Relaxed structures: Y2ZnIn

In Y2ZnIn, a fraction x of the Y atoms was replaced by Lu. Every composition used one cell of 8 atoms with 4 of these sites, and the atoms and the lattice relaxed.

Y2ZnIn (P4/mmm), relaxed in PBEsol (our DFT code):
{"group": "P4/mmm", "cell": {"a": 3.591, "c": 7.332}, "sites": [["In", "1d", 0.5, 0.5, 0.5], ["Y", "2g", 0, 0, 0.2315], ["Zn", "1c", 0.5, 0.5, 0]]}

Y2ZnIn (P4/mmm), relaxed in SOGGA (VASP):
{"group": "P4/mmm", "cell": {"a": 3.582, "c": 7.31}, "sites": [["In", "1d", 0.5, 0.5, 0.5], ["Y", "2g", 0, 0, 0.2317], ["Zn", "1c", 0.5, 0.5, 0]]}

Y2ZnIn (P4/mmm), relaxed in r2SCAN+rVV10+SOC (our DFT code):
{"group": "P4/mmm", "cell": {"a": 3.624, "c": 7.362}, "sites": [["In", "1d", 0.5, 0.5, 0.5], ["Y", "2g", 0, 0, 0.2321], ["Zn", "1c", 0.5, 0.5, 0]]}

Y2ZnIn (P4/mmm), relaxed in HSE06 (our DFT code):
{"group": "P4/mmm", "cell": {"a": 3.656, "c": 7.397}, "sites": [["In", "1d", 0.5, 0.5, 0.5], ["Y", "2g", 0, 0, 0.2337], ["Zn", "1c", 0.5, 0.5, 0]]}

Y3LuZn2In2 (I4mm), relaxed in PBEsol (our DFT code):
{"group": "I4mm", "cell": {"a": 5.045, "c": 14.592}, "sites": [["In", "4b", 0, 0.5, 0.2521], ["Lu", "2a", 0, 0, 0.8847], ["Y", "2a", 0, 0, 0.1136], ["Y", "2a", 0, 0, 0.3849], ["Y", "2a", 0, 0, 0.6183], ["Zn", "4b", 0, 0.5, 0.4972]]}

Y3LuZn2In2 (I4mm), relaxed in HSE06 (our DFT code):
{"group": "I4mm", "cell": {"a": 5.145, "c": 14.724}, "sites": [["In", "4b", 0, 0.5, 0.2517], ["Lu", "2a", 0, 0, 0.8833], ["Y", "2a", 0, 0, 0.1148], ["Y", "2a", 0, 0, 0.3838], ["Y", "2a", 0, 0, 0.6192], ["Zn", "4b", 0, 0.5, 0.4978]]}

YLuZnIn (I4/mmm), relaxed in PBEsol (our DFT code):
{"group": "I4/mmm", "cell": {"a": 5.015, "c": 14.504}, "sites": [["In", "4c", 0, 0.5, 0], ["Lu", "4e", 0, 0, 0.3679], ["Y", "4e", 0, 0, 0.1369], ["Zn", "4d", 0, 0.5, 0.25]]}

YLuZnIn (I4/mmm), relaxed in SOGGA (VASP):
{"group": "I4/mmm", "cell": {"a": 5.005, "c": 14.463}, "sites": [["In", "4c", 0, 0.5, 0], ["Lu", "4e", 0, 0, 0.3679], ["Y", "4e", 0, 0, 0.1367], ["Zn", "4d", 0, 0.5, 0.25]]}

YLuZnIn (I4/mmm), relaxed in r2SCAN+rVV10+SOC (our DFT code):
{"group": "I4/mmm", "cell": {"a": 5.051, "c": 14.524}, "sites": [["In", "4c", 0, 0.5, 0], ["Lu", "4e", 0, 0, 0.3686], ["Y", "4e", 0, 0, 0.137], ["Zn", "4d", 0, 0.5, 0.25]]}

YLuZnIn (I4/mmm), relaxed in HSE06 (our DFT code):
{"group": "I4/mmm", "cell": {"a": 5.121, "c": 14.646}, "sites": [["In", "4c", 0, 0.5, 0], ["Lu", "4e", 0, 0, 0.3691], ["Y", "4e", 0, 0, 0.1358], ["Zn", "4d", 0, 0.5, 0.25]]}

YLu3Zn2In2 (I4mm), relaxed in PBEsol (our DFT code):
{"group": "I4mm", "cell": {"a": 4.974, "c": 14.468}, "sites": [["In", "4b", 0, 0.5, 0.2522], ["Lu", "2a", 0, 0, 0.3874], ["Lu", "2a", 0, 0, 0.6155], ["Lu", "2a", 0, 0, 0.8831], ["Y", "2a", 0, 0, 0.1154], ["Zn", "4b", 0, 0.5, 0.4971]]}

YLu3Zn2In2 (I4mm), relaxed in HSE06 (our DFT code):
{"group": "I4mm", "cell": {"a": 5.09, "c": 14.604}, "sites": [["In", "4b", 0, 0.5, 0.2518], ["Lu", "2a", 0, 0, 0.3859], ["Lu", "2a", 0, 0, 0.617], ["Lu", "2a", 0, 0, 0.8818], ["Y", "2a", 0, 0, 0.1165], ["Zn", "4b", 0, 0.5, 0.4976]]}

Lu2ZnIn (P4/mmm), relaxed in SOGGA (VASP):
{"group": "P4/mmm", "cell": {"a": 3.486, "c": 7.2}, "sites": [["In", "1d", 0.5, 0.5, 0.5], ["Lu", "2g", 0, 0, 0.2299], ["Zn", "1c", 0.5, 0.5, 0]]}

Lu2ZnIn (P4/mmm), relaxed in r2SCAN+rVV10+SOC (our DFT code):
{"group": "P4/mmm", "cell": {"a": 3.511, "c": 7.186}, "sites": [["In", "1d", 0.5, 0.5, 0.5], ["Lu", "2g", 0, 0, 0.2303], ["Zn", "1c", 0.5, 0.5, 0]]}
